Relaxed structures: BaSrHf2O6

A uniaxial stress strained BaSrHf2O6 along [001]. Positive strain is tensile. The atoms and the rest of the lattice relaxed, so that the only stress is the imposed one.

BaSrHf2O6 (P4/mmm), -2.4% uniaxial strain along [001], relaxed in PBEsol (VASP):
{"group": "P4/mmm", "cell": {"a": 4.144, "c": 8.051}, "sites": [["Ba", "1d", 0.5, 0.5, 0.5], ["Hf", "2g", 0, 0, 0.2472], ["O", "1a", 0, 0, 0], ["O", "1b", 0, 0, 0.5], ["O", "4i", 0, 0.5, 0.2434], ["Sr", "1c", 0.5, 0.5, 0]]}

BaSrHf2O6 (P4/mmm), -1.2% uniaxial strain along [001], relaxed in PBEsol (VASP):
{"group": "P4/mmm", "cell": {"a": 4.134, "c": 8.15}, "sites": [["Ba", "1d", 0.5, 0.5, 0.5], ["Hf", "2g", 0, 0, 0.2469], ["O", "1a", 0, 0, 0], ["O", "1b", 0, 0, 0.5], ["O", "4i", 0, 0.5, 0.2434], ["Sr", "1c", 0.5, 0.5, 0]]}

BaSrHf2O6 (P4/mmm), +1.2% uniaxial strain along [001], relaxed in PBEsol (VASP):
{"group": "P4/mmm", "cell": {"a": 4.116, "c": 8.348}, "sites": [["Ba", "1d", 0.5, 0.5, 0.5], ["Hf", "2g", 0, 0, 0.2464], ["O", "1a", 0, 0, 0], ["O", "1b", 0, 0, 0.5], ["O", "4i", 0, 0.5, 0.2433], ["Sr", "1c", 0.5, 0.5, 0]]}

BaSrHf2O6 (P4/mmm), +2.4% uniaxial strain along [001], relaxed in PBEsol (VASP):
{"group": "P4/mmm", "cell": {"a": 4.108, "c": 8.447}, "sites": [["Ba", "1d", 0.5, 0.5, 0.5], ["Hf", "2g", 0, 0, 0.2461], ["O", "1a", 0, 0, 0], ["O", "1b", 0, 0, 0.5], ["O", "4i", 0, 0.5, 0.2432], ["Sr", "1c", 0.5, 0.5, 0]]}

BaSrHf2O6 (P4/mmm), +2.4% uniaxial strain along [001], other dimensions held, relaxed in PBEsol (VASP):
{"group": "P4/mmm", "cell": {"a": 4.125, "c": 8.447}, "sites": [["Ba", "1d", 0.5, 0.5, 0.5], ["Hf", "2g", 0, 0, 0.2462], ["O", "1a", 0, 0, 0], ["O", "1b", 0, 0, 0.5], ["O", "4i", 0, 0.5, 0.2433], ["Sr", "1c", 0.5, 0.5, 0]]}
